Relaxed structures: Al2Cu

One point defect at a time was put into Al2Cu: Cu-on-Al antisite; H interstitial. The perfect cell has 24 atoms. Its lattice was held, and the atoms relaxed.

A neutral Cu-on-Al antisite in Al2Cu (I4/mcm), 24-atom cell, relaxed in PBE (VASP):
{"group": "Imm2", "cell": {"a": 8.565, "b": 9.771, "c": 8.565}, "sites": [["Al", "2a", 0, 0, 0.6469], ["Al", "2b", 0, 0.5, 0.3345], ["Al", "2b", 0, 0.5, 0.6523], ["Al", "4c", 0.1594, 0.5, 0.0001], ["Al", "4c", 0.1598, 0, 0.0033], ["Al", "4d", 0, 0.2407, 0.1676], ["Al", "4d", 0, 0.2485, 0.8479], ["Al", "8e", 0.1576, 0.2469, 0.4976], ["Cu", "2a", 0, 0, 0.3395], ["Cu", "8e", 0.2441, 0.3751, 0.7499], ["Cu", "8e", 0.2486, 0.125, 0.7498]]}

A neutral H interstitial in Al2Cu (I4/mcm), 24-atom cell, relaxed in PBE (VASP):
25
Lattice="6.0562 0 4.8855 0 -6.0562 -4.8855 0 6.0562 -4.8855" pbc="T T T"
Cu 0.018 0.036 -8.576
Cu 0.018 0.036 -6.128
Al 2.101 -0.927 -4.954
Al 4.02 0.992 -4.954
Al 0.994 2.098 -4.959
Al 0.995 -3.958 -4.86
Cu 3.056 -2.981 -3.69
Cu 0.047 0.028 -3.69
Cu 3.064 3.046 -3.69
Al 2.096 -5.059 -2.466
Al 0.998 -2.031 -2.466
Al 4.23 -1.137 -2.468
H 3.06 0.032 -2.454
Al 1.891 1.202 -2.468
Al 5.124 2.095 -2.466
Al 1.004 4.032 -2.466
Cu 3.057 -2.981 -1.243
Cu 0.047 0.029 -1.243
Cu 3.064 3.046 -1.243
Al 5.126 4.022 -0.074
Al 5.126 -2.033 0.025
Al 2.101 -0.928 0.022
Al 4.02 0.992 0.022
Al 4.025 -0.933 2.419
Al 5.117 2.089 2.419
